Relaxed structures: YScN2

One point defect at a time was put into YScN2: Y-on-Sc antisite (site 1 of 3); Sc-on-Y antisite (site 3 of 3). The perfect cell has 36 atoms. Its lattice was held, and the atoms relaxed.

YScN2 (Cm), relaxed in PBEsol (Quantum ESPRESSO):
{"group": "Cm", "cell": {"a": 10.954, "b": 3.298, "c": 9.364, "beta": 115.25}, "sites": [["N", "2a", 0.1569, 0.5, 0.0779], ["N", "2a", 0.1667, 0.5, 0.5843], ["N", "2a", 0.3405, 0, 0.9143], ["N", "2a", 0.344, 0, 0.4308], ["N", "2a", 0.4917, 0.5, 0.7472], ["N", "2a", 0.4993, 0.5, 0.2569], ["Sc", "2a", 0.0003, 0, 0.5018], ["Sc", "2a", 0.3355, 0, 0.6661], ["Sc", "2a", 0.4979, 0.5, 0.9909], ["Y", "2a", 0.1653, 0.5, 0.8277], ["Y", "2a", 0.1677, 0.5, 0.3366], ["Y", "2a", 0.3342, 0, 0.1656]]}

A neutral Y-on-Sc antisite (site 1 of 3) in YScN2 (Cm), 36-atom cell, relaxed in PBEsol (Quantum ESPRESSO):
36
Lattice="5.477 -4.9473 -0.0035 -5.477 -4.9473 0.0035 3.9886 0 -8.4724" pbc="T T T"
Sc 3.976 -6.573 -8.391
Y -1.489 -4.947 -8.42
Sc 3.976 -3.322 -8.391
N 5.394 -4.947 -7.753
N 5.433 -8.199 -7.727
N 5.433 -1.696 -7.727
Y 1.487 -8.244 -7.001
Y 1.509 -4.947 -7.001
Y 1.487 -1.651 -7.001
N 3.077 -6.593 -6.33
N -2.43 -4.947 -6.254
N 3.077 -3.302 -6.33
Sc 4.464 -8.231 -5.627
Sc 4.458 -4.947 -5.638
Sc 4.464 -1.664 -5.627
N 5.972 -6.603 -4.952
N 5.972 -3.291 -4.952
N 0.513 -4.947 -4.946
Sc -3.471 -4.947 -4.253
Sc 1.993 -6.591 -4.248
Sc 1.993 -3.303 -4.248
N 3.426 -4.947 -3.656
N 3.427 -8.243 -3.648
N 3.427 -1.651 -3.648
Y 4.978 -6.604 -2.869
Y -0.497 -4.947 -2.852
Y 4.978 -3.291 -2.869
N 1.032 -6.593 -2.191
N 6.505 -4.947 -2.201
N 1.032 -3.301 -2.191
Y 2.488 -8.239 -1.417
Y 2.459 -4.947 -1.414
Y 2.488 -1.656 -1.417
N -1.448 -8.197 -0.686
N -1.401 -4.947 -0.657
N -1.448 -1.698 -0.686

A neutral Sc-on-Y antisite (site 3 of 3) in YScN2 (Cm), 36-atom cell, relaxed in PBEsol (Quantum ESPRESSO):
36
Lattice="5.477 -4.9473 -0.0035 -5.477 -4.9473 0.0035 3.9886 0 -8.4724" pbc="T T T"
Sc 4.002 -6.573 -8.417
Sc 9.424 -4.947 -8.42
Sc 4.002 -3.321 -8.417
N 5.39 -8.238 -7.75
N 5.411 -4.947 -7.81
N 5.39 -1.656 -7.75
Y 1.493 -8.251 -7.03
Y 1.488 -4.947 -7.017
Y 1.493 -1.643 -7.03
N 3.074 -6.592 -6.326
N -2.406 -4.947 -6.331
N 3.074 -3.303 -6.326
Sc 4.455 -8.235 -5.651
Sc 4.455 -1.659 -5.651
Sc 4.464 -4.947 -5.637
N 5.975 -6.584 -4.954
N 5.975 -3.31 -4.954
N 0.524 -4.947 -4.936
Sc 7.471 -4.947 -4.253
Sc 2.006 -6.579 -4.238
Sc 2.006 -3.316 -4.238
N 3.431 -8.239 -3.644
N 3.411 -4.947 -3.603
N 3.431 -1.656 -3.644
Y 4.974 -6.592 -2.841
Y -0.481 -4.947 -2.844
Y 4.974 -3.302 -2.841
N -4.445 -4.947 -2.173
N 1.06 -6.549 -2.126
N 1.06 -3.346 -2.126
Y 2.479 -8.226 -1.405
Sc 2.462 -4.947 -1.412
Y 2.479 -1.669 -1.405
N 4.02 -6.541 -0.69
N -1.402 -4.947 -0.653
N 4.02 -3.353 -0.69
